Relaxed structures: Nb6InSn

One point defect at a time was put into Nb6InSn: In vacancy; Sn vacancy. The perfect cell has 32 atoms. Its lattice was held, and the atoms relaxed.

Nb6InSn (Pm-3), relaxed in PBE (VASP):
{"group": "Pm-3", "cell": {"a": 5.319}, "sites": [["In", "1a", 0, 0, 0], ["Nb", "6g", 0, 0.2527, 0.5], ["Sn", "1b", 0.5, 0.5, 0.5]]}

A neutral In vacancy in Nb6InSn (Pm-3), 32-atom cell, relaxed in PBE (VASP):
{"group": "Im-3", "cell": {"a": 10.638}, "sites": [["In", "6b", 0, 0, 0.5], ["Nb", "24g", 0, 0.1248, 0.244], ["Nb", "24g", 0, 0.3731, 0.2508], ["Sn", "8c", 0.25, 0.25, 0.25]]}

A neutral Sn vacancy in Nb6InSn (Pm-3), 32-atom cell, relaxed in PBE (VASP):
{"group": "Im-3", "cell": {"a": 10.638}, "sites": [["In", "8c", 0.25, 0.25, 0.25], ["Nb", "24g", 0, 0.2456, 0.1223], ["Nb", "24g", 0, 0.2507, 0.3739], ["Sn", "6b", 0, 0, 0.5]]}
